Relaxed structures: YVO4

In YVO4, every V atom was replaced by As, Nb or Ta. Each began in the structure of YVO4, and the atoms and the lattice relaxed within its symmetry.

YNbO4 (I41/a), relaxed in PBEsol (VASP):
{"group": "I4_1/a", "origin": 2, "cell": {"a": 5.17, "c": 10.879}, "sites": [["Nb", "4b", 0, 0.25, 0.625], ["O", "16f", 0.1802, 0.4994, 0.716], ["Y", "4a", 0, 0.25, 0.125]]}

YNbO4 (I41/a), held on the lattice of YVO4, relaxed in PBEsol (VASP):
{"group": "I4_1/a", "origin": 2, "cell": {"a": 5.009, "c": 11.126}, "sites": [["Nb", "4b", 0, 0.25, 0.625], ["O", "16f", 0.1846, 0.0006, 0.2837], ["Y", "4a", 0, 0.25, 0.125]]}
